Relaxed structures: BeZnGe2As4

In BeZnGe2As4, every Zn atom was replaced by Mg, Cu, Cd or Hg. Each began in the structure of BeZnGe2As4, and the atoms and the lattice relaxed within its symmetry.

BeZnGe2As4 (I-42m), relaxed in r2SCAN0+SOC:
{"group": "I-42m", "cell": {"a": 5.504, "c": 10.965}, "sites": [["As", "8i", 0.2362, 0.2362, 0.883], ["Be", "2a", 0, 0, 0], ["Ge", "4d", 0, 0.5, 0.25], ["Zn", "2b", 0, 0, 0.5]]}

BeZnGe2As4 (I-42m), relaxed in HSE06:
{"group": "I-42m", "cell": {"a": 5.542, "c": 11.006}, "sites": [["As", "8i", 0.2354, 0.2354, 0.8837], ["Be", "2a", 0, 0, 0], ["Ge", "4d", 0, 0.5, 0.25], ["Zn", "2b", 0, 0, 0.5]]}

BeMgGe2As4 (I-42m), relaxed in HSE06:
{"group": "I-42m", "cell": {"a": 5.622, "c": 11.158}, "sites": [["As", "8i", 0.2278, 0.2278, 0.8801], ["Be", "2a", 0, 0, 0], ["Ge", "4d", 0, 0.5, 0.25], ["Mg", "2b", 0, 0, 0.5]]}

BeCuGe2As4 (I-42m), relaxed in PBEsol:
{"group": "I-42m", "cell": {"a": 5.429, "c": 11.0}, "sites": [["As", "8i", 0.2426, 0.2426, 0.8877], ["Be", "2a", 0, 0, 0], ["Cu", "2b", 0, 0, 0.5], ["Ge", "4d", 0, 0.5, 0.25]]}

BeCuGe2As4 (I-42m), relaxed in HSE06:
{"group": "I-42m", "cell": {"a": 5.413, "c": 11.209}, "sites": [["As", "8i", 0.2412, 0.2412, 0.8847], ["Be", "2a", 0, 0, 0], ["Cu", "2b", 0, 0, 0.5], ["Ge", "4d", 0, 0.5, 0.25]]}

BeCdGe2As4 (I-42m), relaxed in r2SCAN0+SOC:
{"group": "I-42m", "cell": {"a": 5.598, "c": 11.176}, "sites": [["As", "8i", 0.2252, 0.2252, 0.8782], ["Be", "2a", 0, 0, 0], ["Cd", "2b", 0, 0, 0.5], ["Ge", "4d", 0, 0.5, 0.25]]}

BeCdGe2As4 (I-42m), relaxed in HSE06:
{"group": "I-42m", "cell": {"a": 5.643, "c": 11.202}, "sites": [["As", "8i", 0.2246, 0.2246, 0.879], ["Be", "2a", 0, 0, 0], ["Cd", "2b", 0, 0, 0.5], ["Ge", "4d", 0, 0.5, 0.25]]}

BeHgGe2As4 (I-42m), relaxed in HSE06:
{"group": "I-42m", "cell": {"a": 5.638, "c": 11.207}, "sites": [["As", "8i", 0.2242, 0.2242, 0.879], ["Be", "2a", 0, 0, 0], ["Ge", "4d", 0, 0.5, 0.25], ["Hg", "2b", 0, 0, 0.5]]}

BeCdGe2As4 (I-42m), held on the lattice of BeZnGe2As4, relaxed in HSE06:
{"group": "I-42m", "cell": {"a": 5.542, "c": 11.006}, "sites": [["As", "8i", 0.2235, 0.2235, 0.8793], ["Be", "2a", 0, 0, 0], ["Cd", "2b", 0, 0, 0.5], ["Ge", "4d", 0, 0.5, 0.25]]}
